Relaxed structures: W2Se3Te

Sheets with different numbers of (100) layers were taken from layered W2Se3Te, stacked as in the bulk. Indices refer to the conventional cell of the ordered crystal (C2/m). On the hexagonal axes of the simpler crystal in which Se and Te aren't told apart, (100) is of the type {0001}. Each sheet stands free in vacuum, and its atoms and in-plane lattice relaxed.

W2Se3Te (C2/m), relaxed in PBE+D3(BJ) (VASP):
{"group": "C2/m", "cell": {"a": 26.748, "b": 3.336, "c": 5.762, "beta": 101.54}, "sites": [["Se", "4i", 0.0653, 0, 0.7443], ["Se", "4i", 0.1919, 0.5, 0.3614], ["Se", "4i", 0.1932, 0, 0.8653], ["Te", "4i", 0.0566, 0.5, 0.2379], ["W", "4i", 0.1289, 0.5, 0.9672], ["W", "4i", 0.1294, 0, 0.4746]]}

A sheet of W2Se3Te (C2/m), 1 layer, relaxed in PBE+D3(BJ) (VASP):
6
Lattice="3.3416 0 0 0 5.7748 0 0 0 16.5795" pbc="T T F"
Te 1.671 1.063 6.499
Se 0 3.953 6.731
W 0 2.05 8.404
W 1.671 4.893 8.4
Se 1.671 1.06 10.044
Se 0 3.96 10.084

A sheet of W2Se3Te (C2/m), 2 layers, relaxed in PBE+D3(BJ) (VASP):
12
Lattice="3.3388 0 0 0 5.7695 0 0 0 23.1381" pbc="T T F"
Te 1.669 1.061 6.491
Se 0 3.948 6.723
W 0 2.046 8.396
W 1.669 4.888 8.392
Se 1.669 1.059 10.038
Se 0 3.954 10.074
Se 0 2.031 13.1
Se 1.669 4.905 13.064
W 1.669 1.044 14.742
W 0 3.972 14.746
Se 1.669 4.911 16.415
Te 0 2.029 16.647
